SnHfSiO6 (P1)

SnHfSiO6 was modelled from GeSi2O6 (C2; itself made from SiO2 by substitution) by replacing 50% of the Si by Hf in an ordered pattern, then replacing Ge by Sn.

Structure relaxed by PBEsol in the program VASP. Also run on that structure: the hybrid PBE0@PBE (GPAW) and r2SCAN (VASP).

Computing times, on virtual CPUs of a shared server
Method | k-points | One run
PBEsol (VASP) | 5×6×4 | not given
r2SCAN (VASP) | 5×6×4 | not given
PBE0@PBE (GPAW) | 3×3×3 | 3.6 min on 2 CPUs
One run is the wall time to compute the 9-atom cell from scratch, at fixed geometry with those k-points, plus any analysis of its bands, orbitals and charges, which differs between methods.

The cell's proportions changed by 40% as it relaxed.

Property | Method and value
Band gap (eV) | PBEsol gives 3.19, PBE0@PBE gives 5.82, r2SCAN gives 3.83
Formation energy (eV/atom) | PBEsol gives −2.559
Volume per atom (Å³) | PBEsol gives 15.50
Harmonic-mean electron mass (m_e) | PBEsol gives 0.607
Harmonic-mean hole mass (m_e) | PBEsol gives 3.76

In PBEsol the gap is indirect; the valence edge is mainly O p; the conduction edge is mainly Sn s, O s and O p. The machine-learned potential MACE-MPA-0 has no result, as it relaxes the parent to another structure.

The crystal is triclinic (P1). Its primitive cell in fractional coordinates:
a, b, c = 6.184, 5.299, 5.304 Å; α, β, γ = 77.09°, 89.7°, 56.36°
O 0.4758 0.3297 0.7894
O 0.3479 0.9891 0.082
O 0.1589 0.6451 0.2915
O 0.8034 0.6869 0.8895
O 0.8202 0.3598 0.4011
O 0.3592 0.9977 0.5667
Hf 0.0696 0.3842 0.1965
Si 0.506 0.9978 0.8295
Sn 0.459 0.6097 0.4539

Hf has 5 O at 1.91 to 2.33 Å; Si has 4 O at 1.62 to 1.67 Å; Sn has 5 O at 1.92 to 2.26 Å.